Relaxed structures: GaAl2P3

The Al and Ga atoms of GaAl2P3 were arranged in different patterns on the sites that they share. All patterns used one cell of 12 atoms with 6 of these sites, and the atoms and the lattice relaxed.

GaAl2P3 (C2221), relaxed in PBEsol (VASP):
{"group": "C222_1", "cell": {"a": 5.46, "b": 16.381, "c": 5.462}, "sites": [["Al", "4b", 0, 0.0834, 0.25], ["Al", "4b", 0, 0.2502, 0.75], ["Ga", "4b", 0, 0.417, 0.25], ["P", "4a", 0.2496, 0.5, 0], ["P", "8c", 0.2495, 0.3335, 0.4989]]}
